Crystal record: ZnGa5 (Cmmm)

The starting structure is a calculated one from the Alexandria database (agm001193297).

How was it computed?
Structure relaxed by r2SCAN in our DFT code. Relaxed separately: PBEsol (our DFT code) and the machine-learned potential SevenNet-0.

Computing times, on virtual CPUs of a shared AMD EPYC server
Method | k-points | One run
r2SCAN (our DFT code) | 11×11×10 | 92 s on 1 CPU
r2SCAN (VASP) | 11×11×10 | not given
PBEsol (our DFT code) | 11×11×10 | 69 s on 1 CPU
r2SCAN+SOC (our DFT code) | 11×11×10 | 2 min on 2 CPUs
HSE06 (our DFT code) | 9×9×8 | 61 s on 8 CPUs
SevenNet-0 | n/a | under 1 s on 1 CPU
One run is the wall time to compute the 6-atom cell from scratch, at fixed geometry with those k-points, plus any analysis of its bands, orbitals and charges, which differs between methods.

A machine-learned potential finds that this structure, once disturbed, distorts and gains at least 10 meV per atom. The density of states is a broadened average over interpolated bands, and can be 20% or more from the value at the Fermi level itself.

Where are the atoms?
{"space_group": "Cmmm (No. 65)", "abc_angstrom": [3.968, 13.108, 3.972], "angles": [90, 90, 90], "sites": [["Zn", "2a", 0, 0, 0], ["Ga", "2c", 0, 0.5, 0.5], ["Ga", "4i", 0, 0.3377, 0], ["Ga", "4j", 0, 0.1633, 0.5]]}

What does the calculation predict?
Property | r2SCAN | PBEsol | SevenNet-0
Formation energy (eV/atom) | 0.131 | 0.032 | 0.037
Volume per atom (Å³) | 17.22 | 17.08 | 18.37
Density of states at E_F (states/eV per atom) | 0.33 | 0.35 | n/a

It has no band gap in r2SCAN, and the states at the Fermi level are mainly Ga p and Ga s. It has none in HSE06 either.

What is known of its stability?
At 0 K, PBEsol finds a vibration that is very soft or unstable. In r2SCAN it is unstable against its elements.